Computed properties of Ge3SSeTe (I4mm)

The starting structure is that of GeSe (Fm-3m), with 1/3 of the Se replaced by S and 1/3 of the Se replaced by Te in one ordered arrangement.

Method
The geometry is from PBEsol (Quantum ESPRESSO, 60 Ry cutoff) under symmetry constraints. Single-point runs followed with the hybrid HSE06@PBE (GPAW). Values from the machine-learned potential PET-OMat-S and PBE (VASP) follow a separate relaxation.

Computing times, on virtual CPUs of a shared server
Method | k-points | One run
PBEsol (Quantum ESPRESSO) | 7×7×7 | not given
PBE (VASP) | 7×7×7 | not given
SCAN (GPAW) | 7×7×7 | 9.9 min on 2 CPUs
HSE06@PBE (GPAW) | 4×4×4 | 3.4 min on 2 CPUs
PET-OMat-S | n/a | under 1 s on 1 CPU
One run is the wall time to compute the 6-atom cell from scratch, at fixed geometry with those k-points, plus any analysis of its bands, orbitals and charges, which differs between methods.

A machine-learned potential finds that this structure, once disturbed, distorts and gains at least 30 meV per atom. The HSE06@PBE k-mesh misses a band edge, which was reached by a step of 0.31 eV along the PBEsol bands. Spin-orbit coupling is left out of the properties listed below, though the crystal holds Te. The formation energy's elemental references include the S8 molecule.

Properties
Method | Band gap (eV) | Formation energy (eV/atom) | Volume per atom (Å³) | Harmonic-mean electron mass (m_e)
PBEsol | 0.22 | −0.162 | 22.61 | n/a
HSE06@PBE | 0.37 | n/a | n/a | n/a
PET-OMat-S | n/a | −0.137 | 24.22 | n/a
PBE | 0.50 | −0.142 | 24.23 | 0.244

Stability
At 0 K, PET-OMat-S finds it unstable, with imaginary vibration at the zone centre (down to 113i cm⁻¹).

Structure
The crystal is tetragonal (I4mm). Its primitive cell in fractional coordinates:
a, b, c = 3.985, 3.985, 8.996 Å; α, β, γ = 102.8°, 77.2°, 90°
S 0.1623 0.8377 0.6754
Ge 0.0189 0.9811 0.9622
Ge 0.3287 0.6713 0.3426
Ge 0.6741 0.3259 0.6517
Se 0.8242 0.1758 0.3516
Te 0.4918 0.5082 0.0163